Crystal record: Si6C3SnGe2 (Cm)

Si6C3SnGe2 was modelled from Si2CSn (R3m; itself made from Si by substitution) by replacing 66.7% of the Sn by Ge in an ordered pattern.

PBE: plane-wave DFT, gave the structure
MACE-MPA-0: machine-learned potential, relaxed for itself

Computing times, on virtual CPUs of a shared Intel Xeon (Granite Rapids) server
Method | k-points | One run
PBE | 6×6×6 | 3.4 min on 1 CPU
r2SCAN | 6×6×6 | 1.7 min on 1 CPU
MACE-MPA-0 | n/a | under 1 s on 1 CPU
One run is the wall time to compute the 12-atom cell from scratch, at fixed geometry with those k-points, plus any analysis of its bands, orbitals and charges, which differs between methods.

The density of states is a broadened average over interpolated bands, and can be 20% or more from the value at the Fermi level itself. The formation energy's elemental references include diamond-cubic C. The hardness isn't simulated, but is estimated as 0.151 times the shear modulus, by Teter's empirical rule. In tests on known covalent crystals, that was typically within 20% of the measured hardness, and at times 50% off. It leaves out the hardening of real samples by alloying, dopants and other defects.

{"space_group": "Cm (No. 8)", "abc_angstrom": [6.251, 10.832, 6.33], "angles": [90, 109.21, 90], "sites": [["C", "4b", 0.421, 0.3218, 0.2338], ["C", "2a", 0.392, 0, 0.2317], ["Si", "2a", 0.3021, 0, 0.9133], ["Si", "4b", 0.3055, 0.3286, 0.9147], ["Si", "4b", 0.419, 0.1648, 0.752], ["Si", "2a", 0.92, 0, 0.7744], ["Ge", "4b", 0.2815, 0.1659, 0.3417], ["Sn", "2a", 0.7818, 0, 0.3461]]}

Formation energy (eV/atom): PBE gives 0.368, MACE-MPA-0 gives 0.330
Volume per atom (Å³): PBE gives 16.86, MACE-MPA-0 gives 16.41
Bulk modulus (GPa): PBE gives 101, MACE-MPA-0 gives 110
Vickers hardness estimate (GPa): PBE gives 10.9, MACE-MPA-0 gives 6.2
Density of states within 0.4 eV of E_F (states/eV per atom): PBE gives 0.08

It has no band gap in PBE.

At 0 K, PBE finds no imaginary vibration at the zone centre. In PBE it is unstable against its elements.